Relaxed structures: In2Al5As4Sb3

One point defect at a time was put into In2Al5As4Sb3: As-on-Al antisite (site 4 of 5); As vacancy (site 4 of 4); In vacancy (next to 3 As and 1 Sb). The perfect cell has 42 atoms. Its lattice was held, and the atoms relaxed.

In2Al5As4Sb3 (Cm), relaxed in r2SCAN (VASP):
{"group": "Cm", "cell": {"a": 7.355, "b": 4.247, "c": 24.462, "beta": 95.75}, "sites": [["Al", "2a", 0.0014, 0, 0.0042], ["Al", "2a", 0.1385, 0, 0.4154], ["Al", "2a", 0.2177, 0.5, 0.1533], ["Al", "2a", 0.2909, 0, 0.8729], ["Al", "2a", 0.4281, 0, 0.2844], ["As", "2a", 0.1719, 0, 0.5159], ["As", "2a", 0.2515, 0.5, 0.2544], ["As", "2a", 0.3248, 0, 0.9742], ["As", "2a", 0.4619, 0, 0.3856], ["In", "2a", 0.0729, 0.5, 0.7185], ["In", "2a", 0.3513, 0.5, 0.5542], ["Sb", "2a", 0.0379, 0, 0.1137], ["Sb", "2a", 0.1112, 0.5, 0.8337], ["Sb", "2a", 0.3899, 0.5, 0.6696]]}

In2Al5As4Sb3 (Cm), relaxed in PBEsol (VASP):
{"group": "Cm", "cell": {"a": 7.346, "b": 4.241, "c": 24.409, "beta": 95.76}, "sites": [["Al", "2a", 0.0013, 0, 0.004], ["Al", "2a", 0.1384, 0, 0.415], ["Al", "2a", 0.2177, 0.5, 0.1532], ["Al", "2a", 0.291, 0, 0.8733], ["Al", "2a", 0.4281, 0, 0.284], ["As", "2a", 0.172, 0, 0.5161], ["As", "2a", 0.2516, 0.5, 0.2546], ["As", "2a", 0.3249, 0, 0.9746], ["As", "2a", 0.462, 0, 0.3857], ["In", "2a", 0.073, 0.5, 0.7191], ["In", "2a", 0.3512, 0.5, 0.5537], ["Sb", "2a", 0.0378, 0, 0.1136], ["Sb", "2a", 0.1112, 0.5, 0.8338], ["Sb", "2a", 0.3897, 0.5, 0.6693]]}

A neutral As-on-Al antisite (site 4 of 5) in In2Al5As4Sb3 (Cm), 42-atom cell, spin-polarized, relaxed in r2SCAN (VASP):
42
Lattice="0 7.3555 0 6.37 3.6777 0 -2.1233 -1.2259 -24.3388" pbc="T T T"
Al -0.005 2.449 -24.222
Al 4.248 2.459 -24.223
Al 2.13 6.127 -24.223
Sb -0.015 2.443 -21.552
Sb 4.248 2.47 -21.553
Sb 2.14 6.122 -21.553
Al 2.103 3.666 -20.587
Al 0.022 7.343 -20.586
Al 4.247 7.381 -20.586
As 1.959 3.583 -18.139
As 0.166 7.257 -18.138
As 4.245 7.548 -18.138
As 4.247 4.904 -17.526
Al 2.122 1.226 -17.396
Al 0 4.902 -17.396
As 4.245 4.903 -14.99
As 2.122 1.225 -14.941
As -0.001 4.902 -14.941
Al 0.015 2.46 -14.248
Al 2.105 6.139 -14.249
Al 4.245 9.787 -14.249
As -0.016 2.443 -11.8
As 4.245 2.468 -11.8
As 2.136 6.121 -11.8
In 2.112 3.671 -10.86
In 0.009 7.349 -10.859
In 4.245 7.366 -10.859
Sb 2.119 3.675 -8.049
Sb 0.006 7.355 -8.049
Sb 4.249 7.361 -8.049
In 4.246 4.903 -6.863
In 0.002 4.906 -6.849
In 2.127 8.581 -6.849
Sb 4.245 4.903 -4.052
Sb 0 4.906 -4.042
Sb 2.126 8.58 -4.042
Al -0.002 2.451 -3.094
Al 4.247 2.454 -3.082
Al 2.125 6.129 -3.082
As 0 2.452 -0.629
As 4.247 2.453 -0.613
As 2.125 6.129 -0.613

A neutral As-on-Al antisite (site 4 of 5) in In2Al5As4Sb3 (Cm), 42-atom cell, spin-polarized, relaxed in PBEsol (VASP):
42
Lattice="0 7.346 0 6.3618 3.673 0 -2.1206 -1.2243 -24.286" pbc="T T T"
Al -0.005 2.446 -24.172
Al 4.242 2.455 -24.172
Al 2.127 6.12 -24.172
Sb -0.015 2.44 -21.504
Sb 4.242 2.466 -21.504
Sb 2.136 6.114 -21.504
Al 2.101 3.662 -20.54
Al 0.02 7.335 -20.537
Al 4.241 7.369 -20.537
As 1.968 3.585 -18.087
As 0.151 7.257 -18.085
As 4.24 7.521 -18.085
As 4.24 4.897 -17.499
Al 2.119 1.224 -17.352
Al -0.001 4.896 -17.352
As 4.24 4.896 -14.964
As 2.119 1.224 -14.896
As -0.001 4.896 -14.896
Al 0.01 2.455 -14.24
Al 2.107 6.128 -14.24
Al 4.24 9.78 -14.24
As -0.019 2.438 -11.778
As 4.239 2.467 -11.778
As 2.136 6.111 -11.778
In 2.106 3.664 -10.856
In 0.01 7.337 -10.855
In 4.239 7.359 -10.855
Sb 2.115 3.67 -8.043
Sb 0.009 7.346 -8.042
Sb 4.246 7.354 -8.042
In 0.003 4.901 -6.819
In 4.241 4.897 -6.839
In 2.126 8.571 -6.819
Sb 0.001 4.901 -4.03
Sb 4.239 4.896 -4.045
Sb 2.124 8.569 -4.03
Al -0.002 2.447 -3.08
Al 4.242 2.452 -3.066
Al 2.124 6.121 -3.066
As 0 2.449 -0.618
As 4.242 2.45 -0.601
As 2.122 6.122 -0.601

A neutral As vacancy (site 4 of 4) in In2Al5As4Sb3 (Cm), 42-atom cell, relaxed in r2SCAN (VASP):
41
Lattice="0 7.3555 0 6.37 3.6777 0 -2.1233 -1.2259 -24.3388" pbc="T T T"
Al -0.057 2.48 -24.079
Al 2.172 6.157 -24.082
Al 4.242 9.743 -24.079
Sb -0.16 2.538 -21.389
Sb 2.27 6.214 -21.395
Sb 4.241 9.626 -21.389
Al -0.005 -0.003 -20.668
Al 2.118 3.675 -20.668
Al 4.234 7.348 -19.72
As 0.002 0.002 -18.226
As 2.126 3.678 -18.226
Al -0.005 4.901 -17.638
Al 4.249 4.93 -17.65
Al 2.147 8.57 -17.65
As -0.027 4.888 -15.132
As 4.251 4.946 -15.14
As 2.162 8.564 -15.14
Al 0.013 2.449 -14.39
Al 4.25 2.464 -14.39
Al 2.123 6.129 -14.387
As 0.013 2.445 -11.903
As 4.247 2.467 -11.903
As 2.117 6.126 -11.901
In 4.252 7.358 -10.972
In 2.123 3.68 -10.937
In 0.002 7.354 -10.937
Sb 2.116 3.684 -8.078
Sb 0.002 7.346 -8.078
Sb 4.258 7.362 -8.101
In -0.004 4.901 -6.792
In 4.248 4.912 -6.832
In 2.131 8.578 -6.832
Sb -0.003 4.902 -3.961
Sb 4.245 4.904 -4.009
Sb 2.123 8.579 -4.009
Al -0.002 2.433 -2.997
Al 4.23 2.46 -2.997
Al 2.135 6.136 -2.996
As -0.003 2.415 -0.52
As 4.213 2.468 -0.52
As 2.148 6.144 -0.521

A neutral As vacancy (site 4 of 4) in In2Al5As4Sb3 (Cm), 42-atom cell, relaxed in PBEsol (VASP):
41
Lattice="0 7.346 0 6.3618 3.673 0 -2.1206 -1.2243 -24.286" pbc="T T T"
Al -0.063 2.482 -24.016
Al 2.178 6.155 -24.018
Al 4.239 9.723 -24.016
Sb -0.19 2.556 -21.323
Sb 2.306 6.229 -21.326
Sb 4.24 9.577 -21.323
Al -0.001 -0.001 -20.629
Al 2.119 3.672 -20.629
Al 4.24 7.345 -19.56
As -0.002 -0.001 -18.186
As 2.118 3.672 -18.186
Al -0.054 4.866 -17.637
Al 4.239 4.954 -17.637
Al 2.169 8.54 -17.637
As -0.034 4.878 -15.119
As 4.242 4.939 -15.121
As 2.157 8.55 -15.121
Al 0.011 2.443 -14.373
Al 4.242 2.461 -14.373
Al 2.113 6.117 -14.373
As 0.016 2.439 -11.878
As 4.241 2.468 -11.878
As 2.113 6.117 -11.878
In 4.248 7.35 -10.96
In 2.12 3.677 -10.913
In 0.003 7.343 -10.913
Sb 2.108 3.683 -8.061
Sb 0.002 7.33 -8.061
Sb 4.259 7.356 -8.094
In -0.006 4.894 -6.767
In 4.243 4.909 -6.828
In 2.132 8.566 -6.828
Sb 4.241 4.899 -4.014
Sb 2.122 8.569 -4.014
Sb -0.002 4.896 -3.943
Al 0 2.424 -2.99
Al 4.22 2.461 -2.99
Al 2.139 6.132 -2.989
As -0.001 2.404 -0.507
As 4.202 2.47 -0.507
As 2.154 6.141 -0.507

A neutral In vacancy (next to 3 As and 1 Sb) in In2Al5As4Sb3 (Cm), 42-atom cell, relaxed in r2SCAN (VASP):
41
Lattice="0 7.3555 0 6.37 3.6777 0 -2.1233 -1.2259 -24.3388" pbc="T T T"
Al 0.011 2.457 -24.213
Al 4.256 2.459 -24.213
Al 2.138 6.138 -24.227
Sb 0.008 2.457 -21.525
Sb 4.255 2.457 -21.525
Sb 2.135 6.136 -21.534
Al 2.132 3.684 -20.565
Al 0.01 7.36 -20.565
Al 4.255 7.36 -20.559
As 0.006 0.003 -18.085
As 2.129 3.681 -18.085
As 4.252 7.359 -18.075
Al 2.125 1.23 -17.353
Al 0.01 4.909 -17.355
Al 4.251 4.903 -17.353
As 2.115 1.231 -14.867
As 0.013 4.911 -14.871
As 4.247 4.894 -14.867
Al -0.019 2.466 -14.154
Al 4.25 9.783 -14.154
Al 2.143 6.141 -14.14
As -0.027 2.478 -11.686
As 2.16 6.15 -11.663
As 4.256 9.771 -11.686
In -0.003 0.013 -10.583
In 2.133 3.668 -10.583
Sb 4.26 7.363 -10.514
Sb -0.097 0.049 -7.773
Sb 2.118 3.569 -7.773
In -0.507 4.611 -6.935
In 4.111 5.504 -6.885
In 2.576 8.164 -6.885
Sb 0.019 4.914 -4.082
Sb 4.254 4.921 -4.053
Sb 2.142 8.579 -4.053
Al 0.004 2.476 -3.097
Al 2.141 6.14 -3.068
Al 4.269 9.798 -3.097
As 0.02 2.454 -0.611
As 4.259 2.468 -0.611
As 2.127 6.132 -0.592

A neutral In vacancy (next to 3 As and 1 Sb) in In2Al5As4Sb3 (Cm), 42-atom cell, relaxed in PBEsol (VASP):
41
Lattice="0 7.346 0 6.3618 3.673 0 -2.1206 -1.2243 -24.286" pbc="T T T"
Al -0.001 2.449 -24.168
Al 2.122 6.122 -24.186
Al 4.241 9.794 -24.168
Sb -0.001 2.45 -21.482
Sb 2.123 6.123 -21.494
Sb 4.242 9.793 -21.482
Al 2.122 3.676 -20.512
Al 0.003 7.346 -20.512
Al 4.24 7.345 -20.502
As 2.121 3.675 -18.027
As 0.002 7.346 -18.027
As 4.241 7.346 -18.012
Al 2.116 1.228 -17.29
Al 0.005 4.9 -17.29
Al 4.242 4.892 -17.29
As 2.106 1.233 -14.799
As 0.013 4.905 -14.8
As 4.241 4.88 -14.799
Al -0.026 2.463 -14.077
Al 2.146 6.136 -14.077
Al 4.241 9.765 -14.077
As -0.039 2.471 -11.599
As 2.16 6.144 -11.598
As 4.242 9.75 -11.599
In 0 0 -10.524
In 2.121 3.673 -10.524
Sb 4.241 7.346 -10.381
Sb -0.003 0 -7.725
Sb 2.119 3.67 -7.725
In -0.556 4.577 -7.012
In 4.237 5.537 -7.01
In 2.672 8.247 -7.01
Sb -0.004 4.895 -4.146
Sb 4.242 4.903 -4.145
Sb 2.126 8.567 -4.145
Al -0.008 2.455 -3.107
Al 2.13 6.127 -3.106
Al 4.242 9.784 -3.107
As 0.008 2.444 -0.619
As 4.241 2.458 -0.619
As 2.114 6.118 -0.619
